Relaxed structures: LaPdIn2Si

In LaPdIn2Si, every Pd atom was replaced by Ni, Cu or Au. Each began in the structure of LaPdIn2Si, and the atoms and the lattice relaxed within its symmetry.

LaPdIn2Si (Imm2), relaxed in r2SCAN:
{"group": "Imm2", "cell": {"a": 4.296, "b": 4.45, "c": 11.62}, "sites": [["In", "2a", 0, 0, 0.3887], ["In", "2b", 0, 0.5, 0.248], ["La", "2a", 0, 0, 0.0126], ["Pd", "2b", 0, 0.5, 0.7254], ["Si", "2a", 0, 0, 0.6137]]}

LaPdIn2Si (Imm2), relaxed in PBEsol:
{"group": "Imm2", "cell": {"a": 4.251, "b": 4.379, "c": 11.558}, "sites": [["In", "2a", 0, 0, 0.3894], ["In", "2b", 0, 0.5, 0.2472], ["La", "2a", 0, 0, 0.0124], ["Pd", "2b", 0, 0.5, 0.7264], ["Si", "2a", 0, 0, 0.613]]}

LaPdIn2Si (Imm2), relaxed in HISS:
{"group": "Imm2", "cell": {"a": 4.277, "b": 4.437, "c": 11.561}, "sites": [["In", "2a", 0, 0, 0.3888], ["In", "2b", 0, 0.5, 0.2471], ["La", "2a", 0, 0, 0.0124], ["Pd", "2b", 0, 0.5, 0.7271], ["Si", "2a", 0, 0, 0.613]]}

LaPdIn2Si (Imm2), relaxed in HSE06:
{"group": "Imm2", "cell": {"a": 4.287, "b": 4.437, "c": 11.616}, "sites": [["In", "2a", 0, 0, 0.389], ["In", "2b", 0, 0.5, 0.2472], ["La", "2a", 0, 0, 0.0128], ["Pd", "2b", 0, 0.5, 0.7264], ["Si", "2a", 0, 0, 0.6129]]}

LaNiIn2Si (Imm2), unstable to distortion according to a learned potential, relaxed in PBEsol:
{"group": "Imm2", "cell": {"a": 4.169, "b": 4.319, "c": 11.492}, "sites": [["In", "2a", 0, 0, 0.3875], ["In", "2b", 0, 0.5, 0.2486], ["La", "2a", 0, 0, 0.0186], ["Ni", "2b", 0, 0.5, 0.7184], ["Si", "2a", 0, 0, 0.6153]]}

LaNiIn2Si (Imm2), unstable to distortion according to a learned potential, relaxed in HISS:
{"group": "Imm2", "cell": {"a": 4.195, "b": 4.379, "c": 11.459}, "sites": [["In", "2a", 0, 0, 0.3867], ["In", "2b", 0, 0.5, 0.2489], ["La", "2a", 0, 0, 0.0183], ["Ni", "2b", 0, 0.5, 0.7188], ["Si", "2a", 0, 0, 0.6157]]}

LaNiIn2Si (Imm2), unstable to distortion according to a learned potential, relaxed in HSE06:
{"group": "Imm2", "cell": {"a": 4.205, "b": 4.382, "c": 11.532}, "sites": [["In", "2a", 0, 0, 0.387], ["In", "2b", 0, 0.5, 0.249], ["La", "2a", 0, 0, 0.0188], ["Ni", "2b", 0, 0.5, 0.718], ["Si", "2a", 0, 0, 0.6155]]}

LaCuIn2Si (Imm2), relaxed in PBEsol:
{"group": "Imm2", "cell": {"a": 4.217, "b": 4.349, "c": 11.625}, "sites": [["Cu", "2b", 0, 0.5, 0.7278], ["In", "2a", 0, 0, 0.3879], ["In", "2b", 0, 0.5, 0.2469], ["La", "2a", 0, 0, 0.0143], ["Si", "2a", 0, 0, 0.6115]]}

LaCuIn2Si (Imm2), relaxed in HISS:
{"group": "Imm2", "cell": {"a": 4.295, "b": 4.46, "c": 11.442}, "sites": [["Cu", "2b", 0, 0.5, 0.7312], ["In", "2a", 0, 0, 0.3862], ["In", "2b", 0, 0.5, 0.2468], ["La", "2a", 0, 0, 0.0128], ["Si", "2a", 0, 0, 0.6113]]}

LaCuIn2Si (Imm2), relaxed in HSE06:
{"group": "Imm2", "cell": {"a": 4.295, "b": 4.458, "c": 11.536}, "sites": [["Cu", "2b", 0, 0.5, 0.7305], ["In", "2a", 0, 0, 0.3866], ["In", "2b", 0, 0.5, 0.2469], ["La", "2a", 0, 0, 0.0132], ["Si", "2a", 0, 0, 0.6111]]}

LaAuIn2Si (Imm2), unstable to distortion according to a learned potential, relaxed in PBEsol:
{"group": "Imm2", "cell": {"a": 4.46, "b": 4.598, "c": 10.998}, "sites": [["Au", "2b", 0, 0.5, 0.7661], ["In", "2a", 0, 0, 0.6105], ["In", "2b", 0, 0.5, 0.2589], ["La", "2a", 0, 0, 0.9963], ["Si", "2a", 0, 0, 0.3799]]}

LaAuIn2Si (Imm2), unstable to distortion according to a learned potential, relaxed in HISS:
{"group": "Imm2", "cell": {"a": 4.488, "b": 4.622, "c": 11.061}, "sites": [["Au", "2b", 0, 0.5, 0.7651], ["In", "2a", 0, 0, 0.6109], ["In", "2b", 0, 0.5, 0.2585], ["La", "2a", 0, 0, 0.9963], ["Si", "2a", 0, 0, 0.3808]]}

LaAuIn2Si (Imm2), unstable to distortion according to a learned potential, relaxed in HSE06:
{"group": "Imm2", "cell": {"a": 4.498, "b": 4.636, "c": 11.104}, "sites": [["Au", "2b", 0, 0.5, 0.7656], ["In", "2a", 0, 0, 0.6107], ["In", "2b", 0, 0.5, 0.2586], ["La", "2a", 0, 0, 0.996], ["Si", "2a", 0, 0, 0.3807]]}

LaNiIn2Si (Imm2), held on the lattice of LaPdIn2Si, relaxed in r2SCAN:
{"group": "Imm2", "cell": {"a": 4.296, "b": 4.45, "c": 11.619}, "sites": [["In", "2a", 0, 0, 0.3866], ["In", "2b", 0, 0.5, 0.2503], ["La", "2a", 0, 0, 0.0213], ["Ni", "2b", 0, 0.5, 0.713], ["Si", "2a", 0, 0, 0.6172]]}

LaNiIn2Si (Imm2), held on the lattice of LaPdIn2Si, relaxed in PBEsol:
{"group": "Imm2", "cell": {"a": 4.251, "b": 4.379, "c": 11.558}, "sites": [["In", "2a", 0, 0, 0.3873], ["In", "2b", 0, 0.5, 0.249], ["La", "2a", 0, 0, 0.0204], ["Ni", "2b", 0, 0.5, 0.7153], ["Si", "2a", 0, 0, 0.6163]]}

LaNiIn2Si (Imm2), held on the lattice of LaPdIn2Si, relaxed in HISS:
{"group": "Imm2", "cell": {"a": 4.277, "b": 4.438, "c": 11.559}, "sites": [["In", "2a", 0, 0, 0.3867], ["In", "2b", 0, 0.5, 0.2495], ["La", "2a", 0, 0, 0.0203], ["Ni", "2b", 0, 0.5, 0.7152], ["Si", "2a", 0, 0, 0.6167]]}

LaNiIn2Si (Imm2), held on the lattice of LaPdIn2Si, relaxed in HSE06:
{"group": "Imm2", "cell": {"a": 4.287, "b": 4.438, "c": 11.615}, "sites": [["In", "2a", 0, 0, 0.3871], ["In", "2b", 0, 0.5, 0.2495], ["La", "2a", 0, 0, 0.0207], ["Ni", "2b", 0, 0.5, 0.7146], ["Si", "2a", 0, 0, 0.6165]]}
